Relaxed structures: ZrTiO4

Films of ZrTiO4 with (010) faces were cut to different thicknesses. Each has the bulk's composition, and bare surfaces. Indices refer to the conventional cell of the ordered crystal (P21/m). The in-plane lattice was held at the bulk's, and all atoms relaxed.

The (010) surface of ZrTiO4 (P21/m), 3.8 Å film, relaxed in PBEsol (VASP):
12
Lattice="9.369 -0.0003 0 -0.1854 6.1913 0 0 0 14.9242" pbc="T T F"
O 8.861 2.977 6.245
O 5.114 0.149 6.309
O 2.363 4.649 6.544
O 2.365 1.416 6.839
Zr 1.316 3.057 6.994
Ti 3.238 6.159 6.997
Ti 5.945 0.032 7.927
Zr 7.868 3.134 7.93
O 6.819 4.775 8.085
O 6.821 1.542 8.38
O 4.07 6.042 8.616
O 0.323 3.214 8.679

The (010) surface of ZrTiO4 (P21/m), 5.8 Å film, relaxed in PBEsol (VASP):
18
Lattice="9.369 -0.0003 0 -0.1854 6.1913 0 0 0 16.8485" pbc="T T F"
O 2.643 1.662 5.88
O 2.116 4.945 5.865
Zr 1.676 3.202 6.633
Ti 3.052 0.138 6.749
O 9.116 2.965 6.883
O 4.649 6.055 6.958
O 2.31 0.308 8.424
O 7.023 1.133 8.424
Zr 7.913 2.87 8.424
O 2.409 3.415 8.424
O 6.644 4.366 8.424
Ti 5.718 5.919 8.424
O 4.649 6.055 9.89
O 9.116 2.965 9.965
Ti 3.052 0.138 10.1
Zr 1.676 3.202 10.216
O 2.643 1.662 10.968
O 2.116 4.945 10.984

The (010) surface of ZrTiO4 (P21/m), 7.7 Å film, relaxed in PBEsol (VASP):
24
Lattice="9.369 -0.0003 0 -0.1854 6.1913 0 0 0 18.7727" pbc="T T F"
O 2.427 1.415 6.274
O 8.812 3.105 6.346
O 2.388 4.65 6.294
O 5.189 0.006 6.484
Zr 1.368 3.025 6.655
Ti 3.233 6.174 6.788
O 6.893 1.49 8.199
Zr 7.963 3.131 8.158
O 6.78 4.719 8.182
Ti 5.704 6.178 8.221
O 0.808 3.019 8.543
O 3.625 6.187 8.569
O 5.558 0.004 10.204
O 8.376 3.172 10.23
Ti 3.479 0.013 10.552
O 2.403 1.472 10.591
Zr 1.221 3.06 10.615
O 2.29 4.701 10.574
Ti 5.951 0.017 11.985
Zr 7.815 3.166 12.117
O 3.995 6.185 12.288
O 0.371 3.086 12.427
O 6.796 1.541 12.478
O 6.756 4.776 12.498
